Relaxed structures: Y2NiAl8

One point defect at a time was put into Y2NiAl8: Ni-on-Al antisite (site 3 of 3); Y vacancy; Al interstitial. The perfect cell has 33 atoms. Its lattice was held, and the atoms relaxed.

Y2NiAl8 (P4/mmm), relaxed in r2SCAN:
{"group": "P4/mmm", "cell": {"a": 4.22, "c": 11.034}, "sites": [["Al", "2e", 0, 0.5, 0.5], ["Al", "2h", 0.5, 0.5, 0.3026], ["Al", "4i", 0, 0.5, 0.1184], ["Ni", "1a", 0, 0, 0], ["Y", "2g", 0, 0, 0.3083]]}

Y2NiAl8 (P4/mmm), relaxed in PBEsol:
{"group": "P4/mmm", "cell": {"a": 4.199, "c": 10.997}, "sites": [["Al", "2e", 0, 0.5, 0.5], ["Al", "2h", 0.5, 0.5, 0.3039], ["Al", "4i", 0, 0.5, 0.1189], ["Ni", "1a", 0, 0, 0], ["Y", "2g", 0, 0, 0.3085]]}

A neutral Ni-on-Al antisite (site 3 of 3) in Y2NiAl8 (P4/mmm), 33-atom cell, relaxed in r2SCAN:
33
Lattice="4.2205 4.2205 0 -4.2205 8.441 0 0 0 11.0338" pbc="T T T"
Ni 0 8.441 0.007
Al 2.11 4.22 1.275
Al -0.074 6.337 1.293
Al 2.198 8.226 1.267
Al -2.198 8.656 1.267
Al 0.074 10.545 1.293
Ni 0 2.11 1.506
Al 2.035 2.122 3.255
Al -2.11 6.331 3.346
Al 2.185 6.319 3.255
Y 0.008 4.253 3.391
Y 0 8.441 3.362
Y -0.008 12.629 3.391
Al 0 2.11 5.505
Al -2.107 4.22 5.495
Al 2.11 4.22 5.51
Al 0.013 6.333 5.507
Al -2.114 8.441 5.495
Al -0.013 10.549 5.507
Al -2.11 6.331 7.65
Y 0 8.441 7.623
Y -0.005 0.021 7.653
Y 0.005 4.2 7.653
Al 2.11 6.332 7.704
Al -2.11 10.55 7.704
Al 2.11 4.22 9.729
Al -2.115 4.284 9.725
Al 0.025 6.353 9.721
Al -2.105 8.378 9.725
Al -0.025 10.529 9.721
Al 0 2.11 10.053
Ni 0.006 4.318 10.994
Ni -0.006 12.564 10.994

A neutral Ni-on-Al antisite (site 3 of 3) in Y2NiAl8 (P4/mmm), 33-atom cell, relaxed in PBEsol:
33
Lattice="4.1986 4.1986 0 -4.1986 8.3972 0 0 0 10.9968" pbc="T T T"
Ni 0 8.397 0.009
Al 2.099 4.199 1.277
Al -0.115 6.303 1.295
Al 2.188 8.133 1.259
Al -2.188 8.661 1.259
Al 0.115 10.491 1.295
Ni 0 2.099 1.504
Al 2.027 2.117 3.269
Al 2.171 6.28 3.269
Y 0 8.397 3.35
Y 0.004 4.229 3.38
Al -2.099 6.298 3.36
Y -0.004 12.566 3.38
Al 0 2.099 5.489
Al -2.096 4.196 5.475
Al 2.099 4.199 5.49
Al 0.018 6.301 5.486
Al -2.102 8.4 5.475
Al -0.018 10.494 5.486
Y -0.006 0.016 7.624
Y 0.006 4.182 7.624
Al -2.099 6.298 7.604
Y 0 8.397 7.595
Al 2.094 2.096 7.664
Al 2.105 6.302 7.664
Al 2.099 4.199 9.69
Al -2.102 4.284 9.686
Al 0.046 6.322 9.684
Al -2.096 8.312 9.686
Al -0.046 10.472 9.684
Al 0 2.099 10.015
Ni 0.007 4.294 10.96
Ni -0.007 12.501 10.96

A neutral Y vacancy in Y2NiAl8 (P4/mmm), 33-atom cell, relaxed in r2SCAN:
{"group": "Cmm2", "cell": {"a": 5.969, "b": 17.906, "c": 11.034}, "sites": [["Al", "2b", 0, 0.5, 0.3029], ["Al", "2b", 0, 0.5, 0.699], ["Al", "4c", 0.25, 0.25, 0.1181], ["Al", "4c", 0.25, 0.25, 0.4988], ["Al", "4c", 0.25, 0.25, 0.8815], ["Al", "4e", 0, 0.1595, 0.3028], ["Al", "4e", 0, 0.1668, 0.6968], ["Al", "8f", 0.2413, 0.0796, 0.489], ["Al", "8f", 0.2432, 0.0801, 0.1266], ["Al", "8f", 0.25, 0.4161, 0.8854], ["Ni", "2a", 0, 0, 0.9999], ["Ni", "4e", 0, 0.3332, 0.0015], ["Y", "2a", 0, 0, 0.692], ["Y", "4e", 0, 0.3313, 0.3068], ["Y", "4e", 0, 0.3338, 0.6906]]}

A neutral Y vacancy in Y2NiAl8 (P4/mmm), 33-atom cell, relaxed in PBEsol:
{"group": "Cmm2", "cell": {"a": 5.938, "b": 17.813, "c": 10.997}, "sites": [["Al", "2b", 0, 0.5, 0.3041], ["Al", "2b", 0, 0.5, 0.6966], ["Al", "4c", 0.25, 0.25, 0.1188], ["Al", "4c", 0.25, 0.25, 0.4988], ["Al", "4c", 0.25, 0.25, 0.881], ["Al", "4e", 0, 0.1597, 0.3039], ["Al", "4e", 0, 0.1666, 0.6949], ["Al", "8f", 0.2422, 0.0799, 0.49], ["Al", "8f", 0.2438, 0.0802, 0.1268], ["Al", "8f", 0.2499, 0.4161, 0.8847], ["Ni", "2a", 0, 0, 0.9996], ["Ni", "4e", 0, 0.3332, 0.0015], ["Y", "2a", 0, 0, 0.6917], ["Y", "4e", 0, 0.3315, 0.3071], ["Y", "4e", 0, 0.3336, 0.6907]]}

A neutral Al interstitial in Y2NiAl8 (P4/mmm), 33-atom cell, relaxed in r2SCAN:
34
Lattice="4.2205 4.2205 0 -4.2205 8.441 0 0 0 11.0338" pbc="T T T"
Ni 0 8.441 0.015
Al 0 2.11 1.288
Al 2.11 4.22 1.345
Al -2.094 4.326 1.282
Al 0.139 6.344 1.288
Al -2.126 8.335 1.282
Al -0.139 10.538 1.288
Al 2.101 2.107 3.349
Al -2.11 6.331 3.339
Al 2.12 6.334 3.349
Y -0.006 4.224 3.385
Y -4.215 8.437 3.385
Y 0 8.441 3.378
Al 0 2.11 5.521
Al 2.11 4.22 5.482
Al -2.094 4.263 5.516
Al 0.025 6.341 5.498
Al -2.127 8.399 5.516
Al -0.025 10.541 5.498
Al -2.11 6.331 7.509
Al 2.169 6.415 7.474
Al -2.169 10.467 7.474
Y 0 8.441 7.642
Y 4.126 4.155 7.682
Y 0.094 4.286 7.682
Al 0 2.11 9.701
Al 2.115 8.155 9.744
Al -2.115 8.727 9.744
Al -0.683 6.376 9.832
Al 0.683 10.506 9.832
Al 2.39 2.979 9.965
Al 1.83 5.462 9.965
Ni 0.044 4.234 11.021
Ni 4.177 4.207 11.021

A neutral Al interstitial in Y2NiAl8 (P4/mmm), 33-atom cell, relaxed in PBEsol:
34
Lattice="4.1986 4.1986 0 -4.1986 8.3972 0 0 0 10.9968" pbc="T T T"
Ni 0 8.397 0.01
Al 0 2.099 1.286
Al -2.082 4.307 1.279
Al 0.134 6.312 1.294
Al -2.116 8.289 1.279
Al -0.134 10.483 1.294
Al 2.099 4.199 1.356
Al 2.089 2.094 3.348
Al -2.099 6.298 3.337
Al 2.109 6.304 3.348
Y -0.006 4.202 3.377
Y -4.193 8.394 3.377
Y 0 8.397 3.369
Al 0 2.099 5.5
Al -2.084 4.238 5.493
Al 2.099 4.199 5.467
Al 0.026 6.309 5.478
Al -2.115 8.358 5.493
Al -0.026 10.486 5.478
Al 2.154 6.377 7.447
Al -2.154 10.418 7.447
Al -2.099 6.298 7.471
Y 0 8.397 7.612
Y 4.11 4.133 7.653
Y 0.089 4.264 7.653
Al 0 2.099 9.652
Al 2.101 8.107 9.7
Al -2.101 8.687 9.7
Al -0.685 6.342 9.794
Al 0.685 10.453 9.794
Al 2.38 2.961 9.941
Al 1.819 5.437 9.941
Ni 0.044 4.211 10.983
Ni 4.155 4.187 10.983
